Relaxed structures: WMo3Se8

One point defect at a time was put into WMo3Se8: Se vacancy (site 1 of 4); Se vacancy (site 3 of 4); Se interstitial. The perfect cell has 36 atoms. Its lattice was held, and the atoms relaxed.

A neutral Se vacancy (site 1 of 4) in WMo3Se8 (P-6m2), 36-atom cell, relaxed in PBE+D3(BJ):
{"group": "P31m", "cell": {"a": 5.677, "c": 25.492}, "sites": [["Mo", "1a", 0, 0, 0.2504], ["Mo", "1a", 0, 0, 0.7499], ["Mo", "2b", "1/3", "2/3", 0.2504], ["Mo", "2b", "1/3", "2/3", 0.7501], ["Mo", "3c", 0, 0.6667, 0.5002], ["Se", "1a", 0, 0, 0.0672], ["Se", "1a", 0, 0, 0.4346], ["Se", "1a", 0, 0, 0.5659], ["Se", "2b", "1/3", "2/3", 0.0638], ["Se", "2b", "1/3", "2/3", 0.4346], ["Se", "2b", "1/3", "2/3", 0.5659], ["Se", "2b", "1/3", "2/3", 0.9336], ["Se", "3c", 0, 0.6664, 0.6844], ["Se", "3c", 0, 0.6665, 0.1847], ["Se", "3c", 0, 0.6667, 0.3161], ["Se", "3c", 0, 0.6674, 0.8157], ["W", "3c", 0, 0.6816, 0.9991]]}

A neutral Se vacancy (site 3 of 4) in WMo3Se8 (P-6m2), 36-atom cell, relaxed in PBE+D3(BJ):
{"group": "P31m", "cell": {"a": 5.677, "c": 25.492}, "sites": [["Mo", "1a", 0, 0, 0.4997], ["Mo", "2b", "1/3", "2/3", 0.4996], ["Mo", "3c", 0, 0.3311, 0.2509], ["Mo", "3c", 0, 0.3333, 0.7494], ["Se", "1a", 0, 0, 0.1865], ["Se", "1a", 0, 0, 0.6838], ["Se", "1a", 0, 0, 0.8151], ["Se", "2b", "1/3", "2/3", 0.1855], ["Se", "2b", "1/3", "2/3", 0.3167], ["Se", "2b", "1/3", "2/3", 0.6838], ["Se", "2b", "1/3", "2/3", 0.8151], ["Se", "3c", 0, 0.3327, 0.4339], ["Se", "3c", 0, 0.3331, 0.066], ["Se", "3c", 0, 0.3334, 0.9337], ["Se", "3c", 0, 0.3335, 0.5653], ["W", "1a", 0, 0, 0.9998], ["W", "2b", "1/3", "2/3", 0.9999]]}

A neutral Se interstitial in WMo3Se8 (P-6m2), 36-atom cell, relaxed in PBE+D3(BJ):
37
Lattice="2.8385 4.9164 0 5.677 0 0 0 0 -25.4916" pbc="T T T"
Se 2.14 0.398 -24.495
Se 5.001 2.038 -24.3
Se 7.807 3.696 -24.3
Se 2.632 1.251 -22.254
Se 5.913 0.418 -20.277
Se 5.947 3.676 -20.277
Se 3.091 2.046 -20.053
Mo 4.086 3.77 -18.565
Mo 4.076 0.321 -18.539
Mo 6.782 2.037 -18.539
Se 3.094 2.051 -16.961
Se 0.253 0.395 -16.864
Se 5.919 3.679 -16.864
Se 2.145 0.407 -14.249
Se 4.977 2.04 -14.25
Se 2.143 3.676 -14.25
Mo 4.035 0.401 -12.599
Mo 1.195 2.041 -12.599
Mo 4.035 3.681 -12.601
Se 2.142 0.402 -10.939
Se 4.98 2.041 -10.94
Se 2.143 3.679 -10.94
Se 4.035 0.402 -8.237
Se 1.195 2.041 -8.237
Se 4.034 3.678 -8.236
Mo 2.142 0.402 -6.582
Mo 4.981 2.04 -6.578
Mo 2.141 3.679 -6.578
Se 4.03 0.402 -4.922
Se 1.198 2.037 -4.922
Se 4.036 3.682 -4.923
Se 2.142 0.401 -2.153
Se 4.985 2.053 -2.239
Se 2.151 3.69 -2.239
W 4.118 0.416 -0.544
W 6.843 2.12 -0.544
W 3.992 3.606 -0.528
